Relaxed structures: NiSi

One point defect at a time was put into NiSi: Si vacancy; Ni vacancy; O interstitial. The perfect cell has 32 atoms. Its lattice was held, and the atoms relaxed.

A neutral Si vacancy in NiSi (Pmmn), 32-atom cell, relaxed in r2SCAN:
{"group": "Fmm2", "cell": {"a": 11.966, "b": 13.005, "c": 9.324}, "sites": [["Ni", "4a", 0, 0, 0.3303], ["Ni", "4a", 0, 0, 0.8155], ["Ni", "8b", 0.25, 0.25, 0.3327], ["Ni", "8c", 0, 0.2465, 0.3279], ["Ni", "8d", 0.2497, 0, 0.3275], ["Ni", "16e", 0.1259, 0.1266, 0.6705], ["Ni", "16e", 0.1285, 0.1279, 0.1724], ["Si", "4a", 0, 0, 0.5745], ["Si", "8b", 0.25, 0.25, 0.0784], ["Si", "8c", 0, 0.2453, 0.0792], ["Si", "8d", 0.2419, 0, 0.079], ["Si", "16e", 0.1159, 0.1188, 0.9239], ["Si", "16e", 0.126, 0.124, 0.4211]]}

A neutral Ni vacancy in NiSi (Pmmn), 32-atom cell, relaxed in r2SCAN:
{"group": "Fmm2", "cell": {"a": 11.966, "b": 13.005, "c": 9.324}, "sites": [["Ni", "4a", 0, 0, 0.8263], ["Ni", "8b", 0.25, 0.25, 0.3275], ["Ni", "8c", 0, 0.247, 0.3294], ["Ni", "8d", 0.2486, 0, 0.3295], ["Ni", "16e", 0.1241, 0.1229, 0.1726], ["Ni", "16e", 0.1251, 0.1258, 0.6717], ["Si", "4a", 0, 0, 0.0793], ["Si", "4a", 0, 0, 0.5729], ["Si", "8b", 0.25, 0.25, 0.0763], ["Si", "8c", 0, 0.2474, 0.08], ["Si", "8d", 0.2487, 0, 0.0796], ["Si", "16e", 0.1224, 0.1226, 0.4217], ["Si", "16e", 0.1245, 0.1254, 0.9211]]}

A neutral Ni vacancy in NiSi (Pmmn), 32-atom cell, relaxed in PBEsol:
{"group": "Fmm2", "cell": {"a": 11.943, "b": 12.993, "c": 9.335}, "sites": [["Ni", "4a", 0, 0, 0.8266], ["Ni", "8b", 0.25, 0.25, 0.3277], ["Ni", "8c", 0, 0.2471, 0.3293], ["Ni", "8d", 0.2491, 0, 0.3293], ["Ni", "16e", 0.1243, 0.1231, 0.1727], ["Ni", "16e", 0.125, 0.1258, 0.6716], ["Si", "4a", 0, 0, 0.0811], ["Si", "4a", 0, 0, 0.5737], ["Si", "8b", 0.25, 0.25, 0.0768], ["Si", "8c", 0, 0.2476, 0.0804], ["Si", "8d", 0.2488, 0, 0.0801], ["Si", "16e", 0.122, 0.122, 0.4208], ["Si", "16e", 0.1245, 0.1254, 0.9207]]}

A neutral O interstitial in NiSi (Pmmn), 32-atom cell, relaxed in r2SCAN:
33
Lattice="-5.9829 0 -4.6618 5.9829 0 -4.6618 0 -6.5023 -4.6618" pbc="T T T"
O -0.009 -5.709 -12.337
Ni -2.988 -6.448 -10.916
Ni 2.973 -6.448 -10.916
Ni -0.007 -3.183 -10.905
Si -1.425 -4.901 -10.058
Si 1.407 -4.904 -10.058
Si -0.009 -0.478 -8.686
Si -3.004 -6.45 -8.58
Si 2.988 -6.449 -8.58
Si -2.939 -3.283 -8.631
Si 2.921 -3.283 -8.631
Si -0.008 -3.243 -8.584
Ni -4.353 -4.691 -7.759
Ni 4.336 -4.688 -7.759
Ni -1.445 -4.878 -7.712
Ni 1.428 -4.879 -7.711
Ni -1.615 -1.69 -7.715
Ni 1.598 -1.689 -7.715
Ni -2.968 -3.289 -6.254
Ni 2.949 -3.288 -6.254
Ni -0.008 -3.172 -6.254
Ni -0.01 -0.27 -6.08
Si -1.482 -4.846 -5.395
Si 1.465 -4.846 -5.395
Si -4.389 -1.653 -5.418
Si 4.373 -1.654 -5.418
Si -1.597 -1.646 -5.351
Si 1.58 -1.644 -5.351
Si -0.008 -3.168 -3.923
Si -0.009 -0.066 -3.87
Ni -1.575 -1.63 -3.042
Ni 1.558 -1.629 -3.042
Ni -0.009 -0.03 -1.555

A neutral O interstitial in NiSi (Pmmn), 32-atom cell, relaxed in PBEsol:
33
Lattice="-5.9713 0 -4.6673 5.9713 0 -4.6673 0 -6.4965 -4.6673" pbc="T T T"
O -0.008 -5.656 -12.318
Ni -2.984 -6.449 -10.928
Ni 2.967 -6.449 -10.928
Ni -0.008 -3.175 -10.918
Si -1.422 -4.902 -10.083
Si 1.405 -4.902 -10.083
Si -0.009 -0.429 -8.691
Si -3.006 -6.449 -8.587
Si 2.99 -6.449 -8.587
Si -2.917 -3.272 -8.64
Si 2.9 -3.273 -8.64
Si -0.008 -3.243 -8.587
Ni -4.322 -4.68 -7.766
Ni 4.305 -4.68 -7.766
Ni -1.445 -4.883 -7.723
Ni 1.428 -4.884 -7.723
Ni -1.6 -1.675 -7.723
Ni 1.583 -1.675 -7.723
Ni -2.954 -3.285 -6.262
Ni 2.937 -3.285 -6.262
Ni -0.008 -3.18 -6.261
Ni -0.009 -0.279 -6.095
Si -1.478 -4.853 -5.402
Si 1.461 -4.853 -5.402
Si -4.393 -1.654 -5.43
Si 4.376 -1.654 -5.43
Si -1.589 -1.65 -5.361
Si 1.572 -1.649 -5.361
Si -0.008 -3.175 -3.919
Si -0.009 -0.074 -3.874
Ni -1.579 -1.637 -3.047
Ni 1.562 -1.637 -3.048
Ni -0.009 -0.035 -1.565
